Relaxed structures: RbMg4P2As

In RbMg4P2As, every As atom was replaced by Sb or Bi. Each began in the structure of RbMg4P2As, and the atoms and the lattice relaxed within its symmetry.

RbMg4P2As (P4/mmm), relaxed in r2SCAN (VASP):
{"group": "P4/mmm", "cell": {"a": 4.386, "c": 10.401}, "sites": [["As", "1b", 0, 0, 0.5], ["Mg", "4i", 0, 0.5, 0.338], ["P", "2h", 0.5, 0.5, 0.2184], ["Rb", "1a", 0, 0, 0]]}

RbMg4P2As (P4/mmm), relaxed in PBEsol (VASP):
{"group": "P4/mmm", "cell": {"a": 4.375, "c": 10.29}, "sites": [["As", "1b", 0, 0, 0.5], ["Mg", "4i", 0, 0.5, 0.3359], ["P", "2h", 0.5, 0.5, 0.2123], ["Rb", "1a", 0, 0, 0]]}

RbMg4P2As (P4/mmm), relaxed in r2SCAN+D3(BJ) (VASP):
{"group": "P4/mmm", "cell": {"a": 4.355, "c": 10.255}, "sites": [["As", "1b", 0, 0, 0.5], ["Mg", "4i", 0, 0.5, 0.3366], ["P", "2h", 0.5, 0.5, 0.2147], ["Rb", "1a", 0, 0, 0]]}

RbMg4P2Sb (P4/mmm), relaxed in PBEsol (VASP):
{"group": "P4/mmm", "cell": {"a": 4.452, "c": 10.648}, "sites": [["Mg", "4i", 0, 0.5, 0.3244], ["P", "2h", 0.5, 0.5, 0.2068], ["Rb", "1a", 0, 0, 0], ["Sb", "1b", 0, 0, 0.5]]}

RbMg4P2Sb (P4/mmm), relaxed in r2SCAN+D3(BJ) (VASP):
{"group": "P4/mmm", "cell": {"a": 4.438, "c": 10.607}, "sites": [["Mg", "4i", 0, 0.5, 0.3248], ["P", "2h", 0.5, 0.5, 0.209], ["Rb", "1a", 0, 0, 0], ["Sb", "1b", 0, 0, 0.5]]}

RbMg4P2Bi (P4/mmm), relaxed in PBEsol (VASP):
{"group": "P4/mmm", "cell": {"a": 4.475, "c": 10.762}, "sites": [["Bi", "1b", 0, 0, 0.5], ["Mg", "4i", 0, 0.5, 0.3208], ["P", "2h", 0.5, 0.5, 0.205], ["Rb", "1a", 0, 0, 0]]}

RbMg4P2Bi (P4/mmm), relaxed in r2SCAN+D3(BJ) (VASP):
{"group": "P4/mmm", "cell": {"a": 4.462, "c": 10.727}, "sites": [["Bi", "1b", 0, 0, 0.5], ["Mg", "4i", 0, 0.5, 0.3209], ["P", "2h", 0.5, 0.5, 0.2069], ["Rb", "1a", 0, 0, 0]]}

RbMg4P2Sb (P4/mmm), held on the lattice of RbMg4P2As, relaxed in r2SCAN (VASP):
{"group": "P4/mmm", "cell": {"a": 4.386, "c": 10.402}, "sites": [["Mg", "4i", 0, 0.5, 0.3216], ["P", "2h", 0.5, 0.5, 0.2022], ["Rb", "1a", 0, 0, 0], ["Sb", "1b", 0, 0, 0.5]]}

RbMg4P2Sb (P4/mmm), held on the lattice of RbMg4P2As, relaxed in PBEsol (VASP):
{"group": "P4/mmm", "cell": {"a": 4.375, "c": 10.29}, "sites": [["Mg", "4i", 0, 0.5, 0.3194], ["P", "2h", 0.5, 0.5, 0.1958], ["Rb", "1a", 0, 0, 0], ["Sb", "1b", 0, 0, 0.5]]}

RbMg4P2Sb (P4/mmm), held on the lattice of RbMg4P2As, relaxed in r2SCAN+D3(BJ) (VASP):
{"group": "P4/mmm", "cell": {"a": 4.355, "c": 10.254}, "sites": [["Mg", "4i", 0, 0.5, 0.3201], ["P", "2h", 0.5, 0.5, 0.1986], ["Rb", "1a", 0, 0, 0], ["Sb", "1b", 0, 0, 0.5]]}
